Tetragonal ScTiGa from first principles

This crystal was built from ScTiSi (P4/nmm) by replacing Si by Ge, then replacing Ge by Ga.

Method
We optimised the atoms and lattice with plane-wave r2SCAN in VASP, keeping the symmetry. We then ran WC (Quantum ESPRESSO) on the result. For comparison we relaxed it with PBEsol (VASP) and the machine-learned potential PET-OMat-S.

Computing times, on virtual CPUs of a shared Intel Xeon server
Method | k-points | One run
r2SCAN (VASP) | 9×9×5 | not given
PBEsol (VASP) | 9×9×5 | not given
WC (Quantum ESPRESSO) | 9×9×5 | 5.7 min on 8 CPUs
PET-OMat-S | n/a | under 1 s on 1 CPU
PBEsol+DMFT (w2dynamics) | 10×10×6 | not given
One run is the wall time to compute the 6-atom cell from scratch, at fixed geometry with those k-points, plus any analysis of its bands, orbitals and charges, which differs between methods. DMFT's k-points and times are for primitive cells, which can have fewer atoms, and one run covers its bands and all the iterations of its loop.

r2SCAN tends to overstate a metal's moments. Optical values are for the mean permittivity over polarisations, from direct transitions, broadened by 0.1 eV or more, and lack excitons, local fields and phonons. They have a k-mesh of their own (16×16×8), which can leave them a few per cent off. Free electrons have Gaussian fillings of 0.2 eV here, and an assumed damping of 0.1 eV. In tests on known metals, the reflectance of orange or red light was typically 5 points off, but up to 30 in coloured ones such as copper and gold. In tests on known crystals, the index and extinction at 193 nm were typically 0.1 off, and at times 0.6. The density of states is a broadened average over interpolated bands, and can be 20% or more from the value at the Fermi level itself. The spins were started parallel, and another order may lie lower.

Structure
Tetragonal, P4/nmm (No. 129, origin choice 1), with a = 3.921 Å, c = 7.479 Å
Ga 2c (0, 1/2, 0.261)
Sc 2c (1/2, 0, 0.347)
Ti 2a (0, 0, 0)

Properties
Property | Method and value
Formation energy (eV/atom) | r2SCAN gives −0.525, PBEsol gives −0.455, PET-OMat-S gives −0.430
Spin moment per atom (μB) | r2SCAN gives 0.29, PBEsol gives 0.09, WC gives 0.09
Volume per atom (Å³) | r2SCAN gives 19.16, PBEsol gives 18.47, PET-OMat-S gives 19.29
Reflectance at 589 nm (%) | r2SCAN gives 50.0, PBEsol gives 49.8
Refractive index at 589 nm | r2SCAN gives 2.36, PBEsol gives 2.63
Extinction coefficient at 193 nm | r2SCAN gives 2.26, PBEsol gives 2.43
Bulk modulus (GPa) | PET-OMat-S gives 82
Density of states within 0.4 eV of E_F (states/eV per atom) | r2SCAN gives 0.81, PBEsol gives 1.12, WC gives 1.17

It has no band gap in r2SCAN, and the states at the Fermi level are mainly Ti d and Sc d. Dynamical mean-field theory (PBEsol+DMFT in w2dynamics; U = 3.7 eV and J = 0.57 eV on Ti d) describes the paramagnet at 600 K. Such results depend on U and J. The paramagnet is a Fermi liquid. It has a mass enhancement of 1.3 and no large unscreened d moment.

Stability
At 0 K, PET-OMat-S finds no imaginary vibration in a supercell of 24 atoms.